Relaxed structures: HfSnSSe3

The amount of Br in HfSnSSe3 was varied, by putting it in place of one Se atom (site 2 of 3) in cells of 24 and 12 atoms. In each cell the atoms and the lattice relaxed.

Br substituting for Se (site 2 of 3) in HfSnSSe3 (P3m1), 8.33% Br, spin-polarized, relaxed in PBE+D3(BJ) (VASP):
{"group": "P3m1", "cell": {"a": 7.473, "c": 12.087}, "sites": [["Br", "1a", 0, 0, 0.1277], ["Hf", "1c", "2/3", "1/3", 0.9902], ["Hf", "3d", 0.1722, 0.3445, 0.9881], ["S", "1b", "1/3", "2/3", 0.8714], ["S", "3d", 0.3291, 0.1645, 0.8788], ["Se", "1a", 0, 0, 0.6378], ["Se", "1b", "1/3", "2/3", 0.3686], ["Se", "3d", 0.0019, 0.501, 0.1233], ["Se", "3d", 0.3338, 0.1669, 0.3687], ["Se", "3d", 0.5003, 0.0006, 0.6378], ["Sn", "1c", "2/3", "1/3", 0.5036], ["Sn", "3d", 0.1667, 0.3334, 0.5035]]}

Br substituting for Se (site 2 of 3) in HfSnSSe3 (P3m1), 16.7% Br, spin-polarized, relaxed in PBE+D3(BJ) (VASP):
12
Lattice="-1.8649 3.23 0 -1.8649 -3.23 0 0 0 24.3033" pbc="T T T"
Br -1.865 1.077 1.519
Se -1.865 -1.077 4.535
Sn 0 0 6.181
Se -1.865 1.077 7.797
S -1.865 -1.077 10.71
Hf 0 0 12.081
Se -1.865 1.077 13.684
Se -1.865 -1.077 16.597
Sn 0 0 18.223
Se -1.865 1.077 19.855
S -1.865 -1.077 22.737
Hf 0 0 24.054
